Relaxed structures: V2MoCr

One point defect at a time was put into V2MoCr: V vacancy; V-on-Cr antisite; V-on-Mo antisite. The perfect cell has 32 atoms. Its lattice was held, and the atoms relaxed.

A neutral V vacancy in V2MoCr (Fm-3m), 32-atom cell, relaxed in r2SCAN:
{"group": "F-43m", "cell": {"a": 11.926}, "sites": [["Cr", "16e", 0.1239, 0.1239, 0.8761], ["Cr", "16e", 0.1273, 0.1273, 0.3727], ["Mo", "16e", 0.1185, 0.1185, 0.1185], ["Mo", "16e", 0.1259, 0.1259, 0.6259], ["V", "4b", 0, 0, 0.5], ["V", "4c", 0.25, 0.25, 0.25], ["V", "4d", 0.25, 0.25, 0.75], ["V", "24f", 0, 0, 0.2525], ["V", "24g", 0.002, 0.25, 0.25]]}

A neutral V vacancy in V2MoCr (Fm-3m), 32-atom cell, relaxed in PBEsol:
{"group": "F-43m", "cell": {"a": 11.848}, "sites": [["Cr", "16e", 0.1245, 0.1245, 0.8755], ["Cr", "16e", 0.1272, 0.1272, 0.3728], ["Mo", "16e", 0.1188, 0.3812, 0.3812], ["Mo", "16e", 0.1256, 0.1256, 0.6256], ["V", "4b", 0, 0, 0.5], ["V", "4c", 0.25, 0.25, 0.25], ["V", "4d", 0.25, 0.25, 0.75], ["V", "24f", 0, 0, 0.2521], ["V", "24g", 0.0017, 0.25, 0.25]]}

A neutral V-on-Cr antisite in V2MoCr (Fm-3m), 32-atom cell, relaxed in r2SCAN:
{"group": "Fm-3m", "cell": {"a": 11.926}, "sites": [["Cr", "4a", 0, 0, 0], ["Cr", "24d", 0, 0.25, 0.25], ["Mo", "8c", 0.25, 0.25, 0.25], ["Mo", "24e", 0, 0, 0.2507], ["V", "4b", 0, 0, 0.5], ["V", "32f", 0.1247, 0.1247, 0.1247], ["V", "32f", 0.1263, 0.1263, 0.3737]]}

A neutral V-on-Cr antisite in V2MoCr (Fm-3m), 32-atom cell, relaxed in PBEsol:
{"group": "Fm-3m", "cell": {"a": 11.848}, "sites": [["Cr", "4a", 0, 0, 0], ["Cr", "24d", 0, 0.25, 0.25], ["Mo", "8c", 0.25, 0.25, 0.25], ["Mo", "24e", 0, 0, 0.2503], ["V", "4b", 0, 0, 0.5], ["V", "32f", 0.1247, 0.1247, 0.1247], ["V", "32f", 0.1261, 0.1261, 0.3739]]}

A neutral V-on-Mo antisite in V2MoCr (Fm-3m), 32-atom cell, relaxed in r2SCAN:
{"group": "Fm-3m", "cell": {"a": 11.926}, "sites": [["Cr", "8c", 0.25, 0.25, 0.25], ["Cr", "24e", 0, 0, 0.2471], ["Mo", "4b", 0, 0, 0.5], ["Mo", "24d", 0, 0.25, 0.25], ["V", "4a", 0, 0, 0], ["V", "32f", 0.1246, 0.1246, 0.1246], ["V", "32f", 0.125, 0.125, 0.375]]}

A neutral V-on-Mo antisite in V2MoCr (Fm-3m), 32-atom cell, relaxed in PBEsol:
{"group": "Fm-3m", "cell": {"a": 11.848}, "sites": [["Cr", "8c", 0.25, 0.25, 0.25], ["Cr", "24e", 0, 0, 0.2475], ["Mo", "4b", 0, 0, 0.5], ["Mo", "24d", 0, 0.25, 0.25], ["V", "4a", 0, 0, 0], ["V", "32f", 0.1244, 0.1244, 0.1244], ["V", "32f", 0.125, 0.125, 0.375]]}
